RbScHf2O6 (Amm2)

This crystal was built from KScZr2O6 (Amm2; itself made from BaTiO3 by substitution) by replacing Zr by Hf, then replacing K by Rb.

Method
VASP relaxed the cell in r2SCAN, with PBE PAW potentials (O, Sc_sv, Rb_sv, Hf_pv), a 520 eV cutoff, Gaussian smearing of 0.02 eV. A copy was also relaxed with PBE (VASP) and the machine-learned potential MACE-MPA-0+D3(BJ).

Computing times, on virtual CPUs of a shared server
Method | k-points | One run
r2SCAN (VASP) | 3×7×7 | not given
r2SCAN (GPAW) | 3×7×7 | 5.6 min on 8 CPUs
PBE (VASP) | 3×7×7 | not given
LAK (VASP) | 3×7×7 | not given
MACE-MPA-0+D3(BJ) | n/a | under 1 s on 1 CPU
One run is the wall time to compute the 10-atom cell from scratch, at fixed geometry with those k-points, plus any analysis of its bands, orbitals and charges, which differs between methods.

A machine-learned potential finds that this structure, once disturbed, distorts and gains at least 46 meV per atom.

Structure
The crystal is orthorhombic (Amm2). Its primitive cell in POSCAR format:
RbScHf2O6
1.0
8.1446 0 0
0 2.848 2.9762
0 -2.848 2.9762
O Rb Sc Hf
6 1 1 2
Direct
0.2876 0.9865 0.4468
0.2876 0.4468 0.9865
0 0.4955 0.4955
0.7124 0.9865 0.4468
0.7124 0.4468 0.9865
0.5 0.4621 0.4621
0 0.9974 0.9974
0.5 0.1314 0.1314
0.2502 0.5032 0.5032
0.7498 0.5032 0.5032

Properties
Band gap (eV): r2SCAN gives 3.91, PBE gives 3.41
Formation energy (eV/atom): r2SCAN gives −3.427, PBE gives −3.112, MACE-MPA-0+D3(BJ) gives −3.319
Volume per atom (Å³): r2SCAN gives 13.81, PBE gives 14.18, MACE-MPA-0+D3(BJ) gives 13.98
Bulk modulus (GPa): MACE-MPA-0+D3(BJ) gives 138

In r2SCAN the gap is indirect; the valence edge is mainly O p; the conduction edge is mainly Sc d.

Stability
At 0 K, MACE-MPA-0+D3(BJ) finds it unstable, with imaginary vibration in a supercell of 40 atoms (down to 157i cm⁻¹).